In3BN4 (Cm)

In3BN4 was derived from GaN (P63mc) by replacing 75% of the Ga by In in an ordered pattern, then replacing Ga by B.

Method
LDA: plane-wave DFT (VASP), gave the structure
G0W0@PBE: many-body GW (VASP), at the LDA geometry
PET-MAD-S 1.6: machine-learned potential, relaxed for itself

Computing times, on virtual CPUs of a shared server
Method | k-points | One run
LDA (VASP) | 7×5×7 | 2 min on 1 CPU
mBJ (VASP) | 7×5×7 | 4.8 min on 2 CPUs
HSE06 (VASP) | 4×3×4 | 5.1 min on 8 CPUs
G0W0@PBE (VASP) | 4×2×4 | 24 min on 16 CPUs
PET-MAD-S 1.6 | n/a | under 1 s on 1 CPU
One run is the wall time to compute the 8-atom cell from scratch, at fixed geometry with those k-points, plus any analysis of its bands, orbitals and charges, which differs between methods.

A machine-learned potential finds that this structure, once disturbed, distorts and gains at least 161 meV per atom. The G0W0@PBE gap is rough, as its k-mesh is coarse.

Properties
Band gap (eV): LDA gives 0.13, G0W0@PBE gives 0.55
Formation energy (eV/atom): LDA gives −0.139, PET-MAD-S 1.6 gives −0.011
Volume per atom (Å³): LDA gives 12.52, PET-MAD-S 1.6 gives 12.97
Highest TO phonon at Γ (cm⁻¹): LDA gives 895, PET-MAD-S 1.6 gives 912

The LDA gap is so narrow that the bands may be crossed or inverted. The hybrid HSE06 in the program VASP disagrees on the band gap, giving 1.05 eV. The tight-binding model GFN1-xTB disagrees on the volume per atom, giving 14.31 Å³. The hybrid HSE06@PBE in the program GPAW has no result, as it needs a gap in the underlying bands, and they have none.

Stability
At 0 K, LDA finds it unstable, with imaginary vibration at the zone centre (down to 459i cm⁻¹).

Structure
The crystal is monoclinic (Cm). Its primitive cell in POSCAR format:
In3BN4
1.0
-3.3192 0 0
0 5.6751 0.1302
1.6596 -2.9588 -5.3869
N In B
4 3 1
Direct
0.0343 0.7441 0.0686
0.5622 0.1677 0.1243
0.811 0.1318 0.622
0.3476 0.6989 0.6953
0.2319 0.8954 0.4638
0.769 0.4369 0.538
0.0028 0.3198 0.0055
0.4912 0.8553 0.9824